Relaxed structures: Ga2TeSe

In a sheet of Ga2TeSe, a fraction x of the Se atoms was replaced by S. Every composition used one cell of 12 atoms with 3 of these sites, and the atoms and the in-plane lattice relaxed.

A sheet of Ga6Te3Se2S, relaxed in PBE (GPAW):
12
Lattice="0.6703 -3.9045 0 11.0521 3.9072 0 0 0 18.2849" pbc="T T F"
Te 5.424 -1.079 6.446
Te 8.798 1.51 7.326
Se 1.692 0.29 7.649
Ga 4.133 0.71 7.961
Ga 7.523 -0.718 8.065
Ga 1.522 -1.748 9.157
Ga 10.185 1.749 9.67
Ga 4.304 0.739 10.411
Ga 7.482 -0.725 10.528
Se 9.867 -0.316 11.112
Te 3.121 -1.474 11.34
S 6.283 1.079 11.649

A sheet of Ga6Te3SeS2, relaxed in PBE (GPAW):
12
Lattice="0.6655 -3.8765 0 10.999 3.8836 0 0 0 18.243" pbc="T T F"
Te 5.331 -1.08 6.434
Te 8.73 1.499 7.249
S 1.746 0.3 7.768
Ga 7.454 -0.716 8.022
Ga 4.075 0.7 7.979
Ga 1.546 -1.73 9.111
Ga 10.146 1.742 9.567
Ga 4.286 0.736 10.422
Ga 7.455 -0.716 10.487
Se 9.85 -0.304 11.029
Te 3.088 -1.465 11.345
S 6.278 1.078 11.637

A sheet of Ga2TeS, relaxed in PBE (GPAW):
12
Lattice="0.6607 -3.8484 0 10.9322 3.8577 0 0 0 18.201" pbc="T T F"
Te 5.268 -1.077 6.407
Te 8.696 1.493 7.203
S 1.709 0.293 7.805
Ga 7.405 -0.71 7.97
Ga 4.042 0.694 7.979
Ga 1.525 -1.719 9.164
Ga 10.051 1.725 9.565
Ga 7.446 -0.703 10.43
Ga 4.288 0.736 10.42
S 9.739 -0.309 10.862
Te 3.093 -1.45 11.373
S 6.297 1.081 11.608
